Relaxed structures: WPt5

Films of WPt5 with (10-10) faces were cut to different thicknesses. Each has the bulk's composition, and bare surfaces. Indices refer to the conventional cell of the ordered crystal (R32). On the hexagonal axes of the simpler crystal in which W and Pt aren't told apart, (10-10) is of the type {11-20}. The in-plane lattice was held at the bulk's, and all atoms relaxed.

The (10-10) surface of WPt5 (R32), 4.2 Å film, relaxed in PBEsol:
18
Lattice="13.5913 0 0 0 4.7928 0 0 0 15.784" pbc="T T F"
Pt 8.985 2.215 6.364
Pt 6.6 1.055 6.481
Pt 0.021 2.14 6.503
Pt 2.438 0.94 6.588
Pt 11.274 0.876 6.578
W 4.49 2.206 6.884
Pt 4.674 4.548 7.845
W 9.061 0.286 7.892
Pt 2.265 3.353 7.892
Pt 7.166 3.371 7.903
Pt 10.956 3.371 7.881
Pt 13.448 4.548 7.939
W 0.041 2.206 8.9
Pt 2.093 0.94 9.196
Pt 6.847 0.876 9.206
Pt 11.522 1.055 9.303
Pt 4.509 2.14 9.281
Pt 9.137 2.215 9.42

The (10-10) surface of WPt5 (R32), 4.2 Å film, relaxed in r2SCAN:
18
Lattice="13.6628 0 0 0 4.8152 0 0 0 15.784" pbc="T T F"
Pt 9.007 2.185 6.255
Pt 6.584 1.121 6.438
Pt 0.044 2.1 6.492
Pt 2.456 0.907 6.564
Pt 11.331 0.911 6.585
W 4.469 2.187 6.895
Pt 7.325 3.457 7.847
Pt 4.75 4.513 7.816
W 9.109 0.391 7.892
Pt 2.277 3.368 7.892
Pt 10.892 3.457 7.937
Pt 13.467 4.513 7.969
W 0.085 2.187 8.889
Pt 2.098 0.907 9.22
Pt 6.886 0.911 9.199
Pt 11.633 1.121 9.346
Pt 4.51 2.1 9.292
Pt 9.21 2.185 9.529

The (10-10) surface of WPt5 (R32), 5.5 Å film, relaxed in PBEsol:
24
Lattice="13.5913 0 0 0 4.7928 0 0 0 17.1677" pbc="T T F"
Pt 6.488 1.199 6.426
Pt 8.97 1.973 6.435
Pt 11.29 0.71 6.519
Pt 13.565 2.331 6.612
Pt 2.239 0.961 6.764
W 4.315 2.206 6.84
Pt 11.202 3.092 7.64
Pt 7.155 3.557 7.563
Pt 4.635 4.55 7.767
Pt 13.473 4.76 7.906
W 9.285 0.054 8.012
Pt 2.178 3.364 7.995
Pt 6.882 0.967 9.173
W 13.367 2.451 9.156
Pt 9.179 2.364 9.262
Pt 4.426 2.154 9.401
Pt 11.45 0.695 9.528
Pt 1.906 1.161 9.605
W 4.746 4.603 10.328
Pt 6.822 3.357 10.404
Pt 11.362 3.106 10.649
Pt 9.087 4.727 10.556
Pt 2.573 3.595 10.741
Pt 0.091 4.369 10.733

The (10-10) surface of WPt5 (R32), 6.9 Å film, relaxed in PBEsol:
30
Lattice="13.5913 0 0 0 4.7928 0 0 0 18.5514" pbc="T T F"
Pt 2.332 0.966 6.541
Pt 6.588 1.091 6.52
Pt 11.252 0.725 6.574
Pt 9.018 2.194 6.591
Pt 13.572 2.28 6.642
W 4.43 2.287 6.786
Pt 6.937 3.438 7.702
Pt 11.291 3.138 7.787
Pt 2.207 3.292 7.846
Pt 4.538 4.703 7.832
Pt 13.529 4.719 7.896
W 9.181 4.772 7.902
Pt 2.232 0.772 9.229
Pt 6.796 0.817 9.276
Pt 11.359 0.772 9.322
W 0 2.363 9.276
Pt 4.585 2.376 9.283
Pt 9.006 2.376 9.268
W 4.41 4.772 10.649
Pt 11.384 3.292 10.706
Pt 0.062 4.719 10.656
Pt 9.053 4.703 10.719
Pt 2.301 3.138 10.765
Pt 6.655 3.438 10.849
W 9.161 2.287 11.765
Pt 0.019 2.28 11.91
Pt 2.339 0.725 11.977
Pt 11.259 0.966 12.011
Pt 7.003 1.091 12.031
Pt 4.573 2.194 11.96

The (10-10) surface of WPt5 (R32), 6.9 Å film, relaxed in r2SCAN:
30
Lattice="13.6628 0 0 0 4.8152 0 0 0 18.5514" pbc="T T F"
Pt 11.358 0.673 6.498
Pt 2.354 0.968 6.53
Pt 6.564 1.248 6.475
Pt 9.082 2.092 6.47
Pt 0 2.287 6.627
W 4.411 2.289 6.879
Pt 7.123 3.648 7.38
Pt 11.347 3.093 7.744
Pt 2.212 3.33 7.847
Pt 4.617 4.685 7.889
Pt 13.586 4.73 7.892
W 9.326 4.793 7.867
Pt 2.215 0.789 9.229
Pt 9.027 2.34 9.177
Pt 6.831 0.718 9.276
Pt 11.448 0.789 9.323
W 0 2.396 9.276
Pt 4.636 2.34 9.375
Pt 11.45 3.33 10.705
Pt 0.077 4.73 10.66
Pt 9.046 4.685 10.662
W 4.337 4.793 10.685
Pt 2.316 3.093 10.807
Pt 6.54 3.648 11.172
W 9.252 2.289 11.672
Pt 0 2.287 11.924
Pt 11.308 0.968 12.021
Pt 2.305 0.673 12.053
Pt 7.098 1.248 12.076
Pt 4.581 2.092 12.081

The (10-10) surface of WPt5 (R32), 8.3 Å film, relaxed in PBEsol:
36
Lattice="13.5913 0 0 0 4.7928 0 0 0 19.9351" pbc="T T F"
Pt 6.579 1.07 6.536
Pt 11.223 0.759 6.614
Pt 2.31 0.968 6.56
Pt 8.998 2.207 6.619
Pt 13.56 2.297 6.605
W 4.418 2.271 6.774
Pt 6.908 3.418 7.727
Pt 11.276 3.164 7.769
Pt 2.199 3.301 7.847
Pt 4.524 4.681 7.81
Pt 13.532 4.739 7.91
W 9.139 4.762 7.962
W 13.564 2.372 9.178
Pt 2.268 0.787 9.277
Pt 6.754 0.816 9.298
Pt 4.518 2.369 9.278
Pt 9.039 2.37 9.311
Pt 11.356 0.786 9.356
Pt 6.766 3.182 10.579
Pt 11.367 3.212 10.637
Pt 9.082 4.766 10.624
Pt 2.263 3.183 10.658
Pt 0.013 4.766 10.657
W 4.558 4.768 10.757
Pt 4.589 2.342 12.025
W 8.983 2.365 11.973
Pt 2.331 0.905 12.088
Pt 0.007 2.284 12.125
Pt 6.846 0.768 12.166
Pt 11.213 1.022 12.208
W 0.113 4.668 13.161
Pt 6.899 3.155 13.321
Pt 9.124 4.603 13.316
Pt 4.561 4.694 13.33
Pt 2.22 3.364 13.375
Pt 11.543 3.466 13.399

The (10-10) surface of WPt5 (R32), 8.3 Å film, relaxed in r2SCAN:
36
Lattice="13.6628 0 0 0 4.8152 0 0 0 19.9351" pbc="T T F"
Pt 6.541 1.261 6.449
Pt 2.285 0.963 6.523
Pt 9.067 2.08 6.538
Pt 11.328 0.683 6.581
Pt 13.615 2.308 6.617
W 4.357 2.286 6.733
Pt 7.122 3.645 7.441
Pt 4.589 4.674 7.725
Pt 11.32 3.1 7.811
Pt 2.189 3.319 7.848
Pt 13.589 4.753 7.947
W 9.287 4.803 7.985
Pt 6.758 0.807 9.233
Pt 4.508 2.371 9.23
W 13.628 2.377 9.206
Pt 2.284 0.776 9.262
Pt 9.066 2.349 9.288
Pt 11.452 0.782 9.44
Pt 6.765 3.19 10.495
Pt 9.151 4.756 10.647
Pt 2.27 3.184 10.673
Pt 11.459 3.215 10.702
Pt 0.047 4.779 10.705
W 4.589 4.785 10.729
Pt 4.628 2.345 11.988
W 8.93 2.395 11.95
Pt 6.897 0.692 12.124
Pt 2.365 0.912 12.087
Pt 13.628 2.266 12.21
Pt 11.096 1.237 12.494
W 0.197 4.693 13.202
Pt 4.602 4.716 13.318
Pt 6.889 3.091 13.354
Pt 2.269 3.371 13.412
Pt 9.15 4.488 13.397
Pt 11.676 3.669 13.486
